Relaxed structures: RuNbO4

A uniaxial stress strained RuNbO4 along [010]. Positive strain is tensile. Indices refer to the conventional cell of the ordered crystal (Cmmm). On the tetragonal axes of the simpler crystal in which Nb and Ru aren't told apart, [010] is of the type <110>. The atoms and the rest of the lattice relaxed, so that the only stress is the imposed one.

RuNbO4 (Cmmm), -2.4% uniaxial strain along [010], relaxed in PBEsol (Quantum ESPRESSO):
{"group": "Cmmm", "cell": {"a": 6.438, "b": 6.475, "c": 3.129}, "sites": [["Nb", "2a", 0, 0, 0], ["O", "4h", 0.1941, 0, 0.5], ["O", "4i", 0, 0.308, 0], ["Ru", "2c", 0, 0.5, 0.5]]}

RuNbO4 (Cmmm), -1.2% uniaxial strain along [010], relaxed in PBEsol (Quantum ESPRESSO):
{"group": "Cmmm", "cell": {"a": 6.484, "b": 6.517, "c": 3.111}, "sites": [["Nb", "2a", 0, 0, 0], ["O", "4g", 0.1925, 0.5, 0], ["O", "4j", 0, 0.1949, 0.5], ["Ru", "2c", 0, 0.5, 0.5]]}

RuNbO4 (Cmmm), +1.2% uniaxial strain along [010], relaxed in PBEsol (Quantum ESPRESSO):
{"group": "Cmmm", "cell": {"a": 6.506, "b": 6.675, "c": 3.076}, "sites": [["Nb", "2a", 0, 0, 0], ["O", "4g", 0.1935, 0.5, 0], ["O", "4j", 0, 0.1961, 0.5], ["Ru", "2c", 0, 0.5, 0.5]]}

RuNbO4 (Cmmm), +2.4% uniaxial strain along [010], relaxed in PBEsol (Quantum ESPRESSO):
{"group": "Cmmm", "cell": {"a": 6.519, "b": 6.755, "c": 3.059}, "sites": [["Nb", "2a", 0, 0, 0], ["O", "4g", 0.1941, 0.5, 0], ["O", "4j", 0, 0.1965, 0.5], ["Ru", "2c", 0, 0.5, 0.5]]}

RuNbO4 (Cmmm), +2.4% uniaxial strain along [010], other dimensions held, relaxed in PBEsol (Quantum ESPRESSO):
{"group": "Cmmm", "cell": {"a": 6.494, "b": 6.755, "c": 3.093}, "sites": [["Nb", "2a", 0, 0, 0], ["O", "4g", 0.1927, 0.5, 0], ["O", "4j", 0, 0.1951, 0.5], ["Ru", "2c", 0, 0.5, 0.5]]}
